Crystal record: TiWNiCu (Pm)

The starting structure is that of TiCu (P4/nmm), with 1/2 of the Cu replaced by Ni and 1/2 of the Ti replaced by W in one ordered arrangement.

Our DFT code relaxed the cell in r2SCAN, with our DFT code's soft PAW datasets, plane waves to 500 eV, Gaussian smearing of 0.1 eV. That geometry also served for the hybrid HSE06 (our DFT code). A copy was also relaxed with PBEsol (our DFT code) and the machine-learned potential SevenNet-0.

Computing times, on virtual CPUs of a shared Intel Xeon server
Method | k-points | One run
r2SCAN (our DFT code) | 6×11×6 | 3.4 min on 1 CPU
r2SCAN (VASP) | 6×11×6 | not given
PBEsol (our DFT code) | 6×11×6 | 2.1 min on 1 CPU
r2SCAN+rVV10 (our DFT code) | 6×11×6 | 3.6 min on 1 CPU
HSE06 (our DFT code) | 5×9×5 | 4.3 min on 4 CPUs
SevenNet-0 | n/a | under 1 s on 1 CPU
One run is the wall time to compute the 8-atom cell from scratch, at fixed geometry with those k-points, plus any analysis of its bands, orbitals and charges, which differs between methods.

The properties listed below are for a state with no moment on Ni. HSE06 tends to make a metal's bands too wide and its moments too large, so a GGA is often nearer to measurement. The density of states is a broadened average over interpolated bands, and can be 20% or more from the value at the Fermi level itself.

{"space_group": "Pm (No. 6)", "abc_angstrom": [5.624, 3.249, 5.933], "angles": [90, 90.35, 90], "sites": [["Ti", "1a", 0.6526, 0, 0.7486], ["Ti", "1b", 0.3404, 0.5, 0.502], ["Ni", "1a", 0.1189, 0, 0.7558], ["Ni", "1a", 0.1115, 0, 0.2457], ["Cu", "1b", 0.893, 0.5, 0.002], ["Cu", "1b", 0.8868, 0.5, 0.496], ["W", "1b", 0.3606, 0.5, 0.0064], ["W", "1a", 0.6362, 0, 0.2436]]}

At 0 K, SevenNet-0 finds no imaginary vibration in a supercell of 16 atoms.

Formation energy (eV/atom): r2SCAN gives −0.024, PBEsol gives −0.048, SevenNet-0 gives −0.163
Volume per atom (Å³): r2SCAN gives 13.55, PBEsol gives 13.35, SevenNet-0 gives 13.59
Bulk modulus (GPa): SevenNet-0 gives 215
Density of states at E_F (states/eV per atom): r2SCAN gives 0.62, HSE06 gives 0.42, PBEsol gives 0.68

It has no band gap in r2SCAN. It has none in HSE06 either. The force field EAM has no result, as it relaxes the crystal to another structure.